Relaxed structures: CoPt2Ni4

Films of CoPt2Ni4 with (11-20) faces were cut to different thicknesses. Each has the bulk's composition, and bare surfaces. The in-plane lattice was held at the bulk's, and all atoms relaxed.

CoPt2Ni4 (R3m), spin-polarized, relaxed in PBEsol:
{"group": "R3m", "cell": {"a": 2.606, "c": 43.106}, "sites": [["Co", "3a", 0, 0, 0.5669], ["Ni", "3a", 0, 0, 0.0001], ["Ni", "3a", 0, 0, 0.144], ["Ni", "3a", 0, 0, 0.4331], ["Ni", "3a", 0, 0, 0.8559], ["Pt", "3a", 0, 0, 0.2835], ["Pt", "3a", 0, 0, 0.7165]]}

The (11-20) surface of CoPt2Ni4 (R3m), 3.9 Å film, spin-polarized, relaxed in r2SCAN:
21
Lattice="14.5918 0.0048 0 -0.4731 4.5192 0 0 0 15.6056" pbc="T T F"
Pt 12.069 3.561 6.42
Pt 2.037 0.908 6.5
Ni 14.352 2.227 6.575
Co 10.265 0.293 6.662
Ni 8.148 1.674 6.685
Ni 5.979 2.943 6.693
Ni 3.868 4.212 6.672
Ni 6.228 0.685 7.803
Pt 12.31 1.3 7.803
Ni 4.1 1.963 7.803
Co 10.066 2.597 7.803
Pt 1.781 3.16 7.803
Ni 7.884 3.943 7.803
Ni 14.092 4.484 7.803
Co 10.265 0.293 8.943
Ni 8.148 1.674 8.92
Ni 5.979 2.943 8.913
Ni 3.868 4.212 8.933
Ni 14.352 2.227 9.031
Pt 2.037 0.908 9.105
Pt 12.069 3.561 9.186

The (11-20) surface of CoPt2Ni4 (R3m), 3.9 Å film, spin-polarized, relaxed in PBEsol:
21
Lattice="14.4471 0 0 -0.4699 4.4885 0 0 0 15.6056" pbc="T T F"
Pt 2.017 0.934 6.465
Pt 11.941 3.536 6.454
Ni -0.222 2.241 6.624
Co 10.159 0.317 6.691
Ni 8.075 1.621 6.692
Ni 5.906 2.883 6.693
Ni 3.813 4.175 6.668
Ni 6.164 0.649 7.803
Pt 12.206 1.292 7.803
Ni 4.024 1.901 7.803
Co 9.963 2.596 7.803
Pt 1.782 3.179 7.803
Ni 7.811 3.871 7.803
Ni 13.973 4.47 7.803
Co 10.159 0.317 8.914
Ni 8.075 1.621 8.914
Ni 5.906 2.883 8.912
Ni 3.813 4.175 8.938
Ni -0.222 2.241 8.982
Pt 2.017 0.934 9.141
Pt 11.941 3.536 9.152

The (11-20) surface of CoPt2Ni4 (R3m), 5.2 Å film, spin-polarized, relaxed in r2SCAN:
28
Lattice="14.5918 0.0048 0 -0.4731 4.5192 0 0 0 16.9084" pbc="T T F"
Pt 2.043 0.93 6.41
Pt 12.04 3.595 6.409
Ni -0.222 2.269 6.532
Ni 3.853 4.166 6.727
Co 10.267 0.358 6.804
Ni 8.139 1.621 6.802
Ni 5.98 2.869 6.775
Pt 12.385 1.347 7.715
Ni 4.061 1.913 7.733
Co 10.056 2.645 7.738
Pt 1.768 3.176 7.72
Ni -0.457 4.509 7.712
Ni 6.198 0.624 7.782
Ni 7.892 3.9 7.757
Ni 5.962 2.884 9.127
Co 10.293 0.386 9.17
Pt 2.004 0.916 9.188
Ni 8.128 1.64 9.151
Ni -0.22 2.25 9.196
Pt 12.149 3.606 9.194
Ni 3.824 4.173 9.176
Ni 6.217 0.609 10.134
Co 10.031 2.618 10.104
Ni 7.902 3.881 10.106
Ni 4.089 1.906 10.181
Ni 0.014 0.009 10.377
Pt 12.276 1.336 10.499
Pt 1.806 3.189 10.498

The (11-20) surface of CoPt2Ni4 (R3m), 5.2 Å film, spin-polarized, relaxed in PBEsol:
28
Lattice="14.4471 0 0 -0.4699 4.4885 0 0 0 16.9084" pbc="T T F"
Pt 2.04 0.937 6.427
Pt 11.91 3.553 6.43
Ni -0.224 2.246 6.659
Ni 3.816 4.157 6.737
Co 10.151 0.341 6.789
Ni 8.063 1.594 6.79
Ni 5.925 2.884 6.78
Pt 12.223 1.315 7.723
Pt 1.775 3.173 7.737
Ni -0.459 4.483 7.715
Ni 6.143 0.63 7.797
Ni 4.037 1.881 7.762
Co 9.94 2.608 7.765
Ni 7.816 3.864 7.772
Co 10.175 0.364 9.143
Ni 8.051 1.62 9.137
Ni 5.908 2.874 9.111
Ni 3.802 4.125 9.146
Pt 2.01 0.928 9.172
Ni -0.224 2.238 9.194
Pt 11.988 3.559 9.185
Ni 6.16 0.64 10.128
Co 9.916 2.585 10.119
Ni 7.828 3.838 10.118
Ni 0.011 0.001 10.25
Ni 4.051 1.913 10.171
Pt 12.144 1.309 10.478
Pt 1.805 3.181 10.482

The (11-20) surface of CoPt2Ni4 (R3m), 6.5 Å film, spin-polarized, relaxed in r2SCAN:
35
Lattice="14.5918 0.0048 0 -0.4731 4.5192 0 0 0 18.2111" pbc="T T F"
Pt 2.079 0.962 6.419
Pt 12.022 3.579 6.418
Ni -0.22 2.268 6.526
Ni 3.9 4.216 6.668
Co 10.226 0.312 6.782
Ni 8.128 1.585 6.798
Ni 5.994 2.891 6.788
Ni 0.012 0.006 7.689
Pt 12.345 1.333 7.677
Pt 1.802 3.212 7.672
Ni 6.211 0.623 7.845
Ni 4.086 1.932 7.809
Co 10.02 2.6 7.812
Ni 7.88 3.873 7.86
Co 10.259 0.373 9.106
Pt 2.007 0.941 9.106
Ni 8.131 1.616 9.106
Ni -0.212 2.275 9.106
Ni 5.941 2.875 9.106
Pt 12.129 3.594 9.106
Ni 3.846 4.182 9.106
Ni 6.211 0.623 10.366
Ni 4.086 1.932 10.402
Co 10.02 2.6 10.399
Ni 7.88 3.873 10.351
Ni 0.012 0.006 10.522
Pt 12.345 1.333 10.534
Pt 1.802 3.212 10.539
Co 10.226 0.312 11.429
Ni 8.128 1.585 11.413
Ni 5.994 2.891 11.423
Ni 3.9 4.216 11.543
Ni -0.22 2.268 11.685
Pt 2.079 0.962 11.792
Pt 12.022 3.579 11.793

The (11-20) surface of CoPt2Ni4 (R3m), 6.5 Å film, spin-polarized, relaxed in PBEsol:
35
Lattice="14.4471 0 0 -0.4699 4.4885 0 0 0 18.2111" pbc="T T F"
Pt 2.061 0.957 6.438
Pt 11.885 3.521 6.435
Ni -0.22 2.239 6.647
Ni 3.85 4.19 6.74
Co 10.121 0.307 6.77
Ni 8.056 1.604 6.801
Ni 5.929 2.898 6.799
Pt 12.202 1.286 7.686
Pt 1.789 3.193 7.691
Ni -0.463 4.474 7.701
Ni 4.042 1.915 7.809
Co 9.929 2.576 7.834
Ni 6.158 0.651 7.86
Ni 7.809 3.86 7.851
Co 10.163 0.334 9.106
Pt 1.994 0.939 9.106
Ni 8.069 1.622 9.106
Ni -0.217 2.237 9.106
Ni 5.892 2.87 9.106
Pt 12.003 3.539 9.106
Ni 3.812 4.152 9.106
Ni 6.158 0.651 10.351
Ni 4.042 1.915 10.402
Co 9.929 2.576 10.377
Ni 7.809 3.86 10.36
Pt 12.202 1.286 10.526
Pt 1.789 3.193 10.52
Ni -0.463 4.474 10.51
Co 10.121 0.307 11.441
Ni 8.056 1.604 11.41
Ni 5.929 2.898 11.412
Ni 3.85 4.19 11.471
Ni -0.22 2.239 11.565
Pt 2.061 0.957 11.773
Pt 11.885 3.521 11.776
